Relaxed structures: Sn3SiGe4

In Sn3SiGe4, every Sn atom was replaced by Ta, Pt or Pb. Each began in the structure of Sn3SiGe4, and the atoms and the lattice relaxed within its symmetry.

Sn3SiGe4 (R3m), relaxed in r2SCAN (our DFT code):
{"group": "R3m", "cell": {"a": 4.223, "c": 41.904}, "sites": [["Ge", "3a", 0, 0, 0.0066], ["Ge", "3a", 0, 0, 0.1848], ["Ge", "3a", 0, 0, 0.4321], ["Ge", "3a", 0, 0, 0.6911], ["Si", "3a", 0, 0, 0.7487], ["Sn", "3a", 0, 0, 0.2475], ["Sn", "3a", 0, 0, 0.4957], ["Sn", "3a", 0, 0, 0.9435]]}

Sn3SiGe4 (R3m), relaxed in PBEsol (our DFT code):
{"group": "R3m", "cell": {"a": 4.206, "c": 41.929}, "sites": [["Ge", "3a", 0, 0, 0.0069], ["Ge", "3a", 0, 0, 0.1847], ["Ge", "3a", 0, 0, 0.4319], ["Ge", "3a", 0, 0, 0.6913], ["Si", "3a", 0, 0, 0.7488], ["Sn", "3a", 0, 0, 0.2473], ["Sn", "3a", 0, 0, 0.4954], ["Sn", "3a", 0, 0, 0.9439]]}

Sn3SiGe4 (R3m), relaxed in r2SCAN-L (VASP):
{"group": "R3m", "cell": {"a": 4.229, "c": 41.937}, "sites": [["Ge", "3a", 0, 0, 0.0069], ["Ge", "3a", 0, 0, 0.1846], ["Ge", "3a", 0, 0, 0.4319], ["Ge", "3a", 0, 0, 0.6913], ["Si", "3a", 0, 0, 0.7488], ["Sn", "3a", 0, 0, 0.2474], ["Sn", "3a", 0, 0, 0.4955], ["Sn", "3a", 0, 0, 0.9437]]}

Sn3SiGe4 (R3m), relaxed in r2SCAN+SOC (our DFT code):
{"group": "R3m", "cell": {"a": 4.223, "c": 41.885}, "sites": [["Ge", "3a", 0, 0, 0.0066], ["Ge", "3a", 0, 0, 0.1848], ["Ge", "3a", 0, 0, 0.432], ["Ge", "3a", 0, 0, 0.6911], ["Si", "3a", 0, 0, 0.7487], ["Sn", "3a", 0, 0, 0.2475], ["Sn", "3a", 0, 0, 0.4957], ["Sn", "3a", 0, 0, 0.9435]]}

Sn3SiGe4 (R3m), relaxed in HSE06 (our DFT code):
{"group": "R3m", "cell": {"a": 4.229, "c": 41.745}, "sites": [["Ge", "3a", 0, 0, 0.0064], ["Ge", "3a", 0, 0, 0.1849], ["Ge", "3a", 0, 0, 0.4321], ["Ge", "3a", 0, 0, 0.6909], ["Si", "3a", 0, 0, 0.7488], ["Sn", "3a", 0, 0, 0.2478], ["Sn", "3a", 0, 0, 0.4959], ["Sn", "3a", 0, 0, 0.9431]]}

Sn3SiGe4 (R3m), relaxed in optB88-vdW (CP2K):
{"group": "R3m", "cell": {"a": 4.3, "c": 42.645}, "sites": [["Ge", "3a", 0, 0, 0.0067], ["Ge", "3a", 0, 0, 0.1847], ["Ge", "3a", 0, 0, 0.4318], ["Ge", "3a", 0, 0, 0.6914], ["Si", "3a", 0, 0, 0.7486], ["Sn", "3a", 0, 0, 0.2477], ["Sn", "3a", 0, 0, 0.4956], ["Sn", "3a", 0, 0, 0.9434]]}

Pt3SiGe4 (R3m), unstable to distortion according to a learned potential, relaxed in PBEsol (our DFT code):
{"group": "R3m", "cell": {"a": 4.12, "c": 31.403}, "sites": [["Ge", "3a", 0, 0, 0.2007], ["Ge", "3a", 0, 0, 0.4413], ["Ge", "3a", 0, 0, 0.6748], ["Ge", "3a", 0, 0, 0.9789], ["Pt", "3a", 0, 0, 0.2832], ["Pt", "3a", 0, 0, 0.5187], ["Pt", "3a", 0, 0, 0.9001], ["Si", "3a", 0, 0, 0.7522]]}

Pt3SiGe4 (R3m), unstable to distortion according to a learned potential, relaxed in r2SCAN+SOC (our DFT code):
{"group": "R3m", "cell": {"a": 4.106, "c": 31.954}, "sites": [["Ge", "3a", 0, 0, 0.201], ["Ge", "3a", 0, 0, 0.4416], ["Ge", "3a", 0, 0, 0.6761], ["Ge", "3a", 0, 0, 0.9785], ["Pt", "3a", 0, 0, 0.2823], ["Pt", "3a", 0, 0, 0.5178], ["Pt", "3a", 0, 0, 0.9003], ["Si", "3a", 0, 0, 0.7523]]}

Pt3SiGe4 (R3m), unstable to distortion according to a learned potential, relaxed in HSE06 (our DFT code):
{"group": "R3m", "cell": {"a": 4.133, "c": 31.409}, "sites": [["Ge", "3a", 0, 0, 0.2005], ["Ge", "3a", 0, 0, 0.4414], ["Ge", "3a", 0, 0, 0.6747], ["Ge", "3a", 0, 0, 0.9785], ["Pt", "3a", 0, 0, 0.2837], ["Pt", "3a", 0, 0, 0.5189], ["Pt", "3a", 0, 0, 0.9001], ["Si", "3a", 0, 0, 0.7521]]}

Pt3SiGe4 (R3m), unstable to distortion according to a learned potential, relaxed in optB88-vdW (CP2K):
{"group": "R3m", "cell": {"a": 4.16, "c": 33.029}, "sites": [["Ge", "3a", 0, 0, 0.0231], ["Ge", "3a", 0, 0, 0.3214], ["Ge", "3a", 0, 0, 0.5567], ["Ge", "3a", 0, 0, 0.8003], ["Pt", "3a", 0, 0, 0.1002], ["Pt", "3a", 0, 0, 0.4818], ["Pt", "3a", 0, 0, 0.7203], ["Si", "3a", 0, 0, 0.2462]]}

Pb3SiGe4 (R3m), unstable to distortion according to a learned potential, relaxed in PBEsol (our DFT code):
{"group": "R3m", "cell": {"a": 3.849, "c": 51.139}, "sites": [["Ge", "3a", 0, 0, 0.3002], ["Ge", "3a", 0, 0, 0.5706], ["Ge", "3a", 0, 0, 0.8188], ["Ge", "3a", 0, 0, 0.986], ["Pb", "3a", 0, 0, 0.0409], ["Pb", "3a", 0, 0, 0.517], ["Pb", "3a", 0, 0, 0.7632], ["Si", "3a", 0, 0, 0.2533]]}

Pb3SiGe4 (R3m), unstable to distortion according to a learned potential, relaxed in r2SCAN+SOC (our DFT code):
{"group": "R3m", "cell": {"a": 3.91, "c": 51.247}, "sites": [["Ge", "3a", 0, 0, 0.0162], ["Ge", "3a", 0, 0, 0.1786], ["Ge", "3a", 0, 0, 0.4293], ["Ge", "3a", 0, 0, 0.7003], ["Pb", "3a", 0, 0, 0.2339], ["Pb", "3a", 0, 0, 0.4826], ["Pb", "3a", 0, 0, 0.9617], ["Si", "3a", 0, 0, 0.7473]]}

Pb3SiGe4 (R3m), unstable to distortion according to a learned potential, relaxed in HSE06 (our DFT code):
{"group": "R3m", "cell": {"a": 3.898, "c": 51.172}, "sites": [["Ge", "3a", 0, 0, 0.0156], ["Ge", "3a", 0, 0, 0.1794], ["Ge", "3a", 0, 0, 0.4292], ["Ge", "3a", 0, 0, 0.6999], ["Pb", "3a", 0, 0, 0.2355], ["Pb", "3a", 0, 0, 0.4826], ["Pb", "3a", 0, 0, 0.9609], ["Si", "3a", 0, 0, 0.747]]}

Pb3SiGe4 (R3m), unstable to distortion according to a learned potential, relaxed in optB88-vdW (CP2K):
{"group": "R3m", "cell": {"a": 3.949, "c": 52.897}, "sites": [["Ge", "3a", 0, 0, 0.0156], ["Ge", "3a", 0, 0, 0.1797], ["Ge", "3a", 0, 0, 0.4289], ["Ge", "3a", 0, 0, 0.7008], ["Pb", "3a", 0, 0, 0.2345], ["Pb", "3a", 0, 0, 0.4823], ["Pb", "3a", 0, 0, 0.9613], ["Si", "3a", 0, 0, 0.7469]]}

Pb3SiGe4 (R3m), held on the lattice of Sn3SiGe4, relaxed in r2SCAN (our DFT code):
{"group": "R3m", "cell": {"a": 4.223, "c": 41.906}, "sites": [["Ge", "3a", 0, 0, 0.011], ["Ge", "3a", 0, 0, 0.183], ["Ge", "3a", 0, 0, 0.4288], ["Ge", "3a", 0, 0, 0.6925], ["Pb", "3a", 0, 0, 0.2455], ["Pb", "3a", 0, 0, 0.4929], ["Pb", "3a", 0, 0, 0.9475], ["Si", "3a", 0, 0, 0.749]]}

Pb3SiGe4 (R3m), held on the lattice of Sn3SiGe4, relaxed in PBEsol (our DFT code):
{"group": "R3m", "cell": {"a": 4.206, "c": 41.929}, "sites": [["Ge", "3a", 0, 0, 0.3072], ["Ge", "3a", 0, 0, 0.5719], ["Ge", "3a", 0, 0, 0.8173], ["Ge", "3a", 0, 0, 0.9883], ["Pb", "3a", 0, 0, 0.0519], ["Pb", "3a", 0, 0, 0.5078], ["Pb", "3a", 0, 0, 0.7549], ["Si", "3a", 0, 0, 0.2507]]}

Pb3SiGe4 (R3m), held on the lattice of Sn3SiGe4, relaxed in r2SCAN+SOC (our DFT code):
{"group": "R3m", "cell": {"a": 4.223, "c": 41.885}, "sites": [["Ge", "3a", 0, 0, 0.3076], ["Ge", "3a", 0, 0, 0.571], ["Ge", "3a", 0, 0, 0.8171], ["Ge", "3a", 0, 0, 0.9891], ["Pb", "3a", 0, 0, 0.0526], ["Pb", "3a", 0, 0, 0.507], ["Pb", "3a", 0, 0, 0.7545], ["Si", "3a", 0, 0, 0.251]]}

Pb3SiGe4 (R3m), held on the lattice of Sn3SiGe4, relaxed in HSE06 (our DFT code):
{"group": "R3m", "cell": {"a": 4.229, "c": 41.747}, "sites": [["Ge", "3a", 0, 0, 0.3078], ["Ge", "3a", 0, 0, 0.5702], ["Ge", "3a", 0, 0, 0.8167], ["Ge", "3a", 0, 0, 0.9902], ["Pb", "3a", 0, 0, 0.0536], ["Pb", "3a", 0, 0, 0.5062], ["Pb", "3a", 0, 0, 0.754], ["Si", "3a", 0, 0, 0.2512]]}

Pb3SiGe4 (R3m), held on the lattice of Sn3SiGe4, relaxed in optB88-vdW (CP2K):
{"group": "R3m", "cell": {"a": 4.3, "c": 42.644}, "sites": [["Ge", "3a", 0, 0, 0.011], ["Ge", "3a", 0, 0, 0.1828], ["Ge", "3a", 0, 0, 0.4288], ["Ge", "3a", 0, 0, 0.6928], ["Pb", "3a", 0, 0, 0.2456], ["Pb", "3a", 0, 0, 0.4928], ["Pb", "3a", 0, 0, 0.9474], ["Si", "3a", 0, 0, 0.7489]]}
